Relaxed structures: IrNi4

In IrNi4, every Ni atom was replaced by Cu or Pt. Each began in the structure of IrNi4, and the atoms and the lattice relaxed within its symmetry.

IrNi4 (Immm), spin-polarized, relaxed in PBEsol (VASP):
{"group": "Immm", "cell": {"a": 2.557, "b": 3.51, "c": 12.506}, "sites": [["Ir", "2a", 0, 0, 0], ["Ni", "4i", 0, 0, 0.2021], ["Ni", "4i", 0, 0, 0.3967]]}

IrPt4 (Immm), relaxed in PBEsol (VASP):
{"group": "Immm", "cell": {"a": 2.766, "b": 3.882, "c": 13.805}, "sites": [["Ir", "2a", 0, 0, 0], ["Pt", "4i", 0, 0, 0.1984], ["Pt", "4i", 0, 0, 0.4019]]}

IrCu4 (Immm), held on the lattice of IrNi4, relaxed in PBEsol (VASP):
{"group": "Immm", "cell": {"a": 2.557, "b": 3.51, "c": 12.506}, "sites": [["Cu", "4i", 0, 0, 0.2026], ["Cu", "4i", 0, 0, 0.3942], ["Ir", "2a", 0, 0, 0]]}
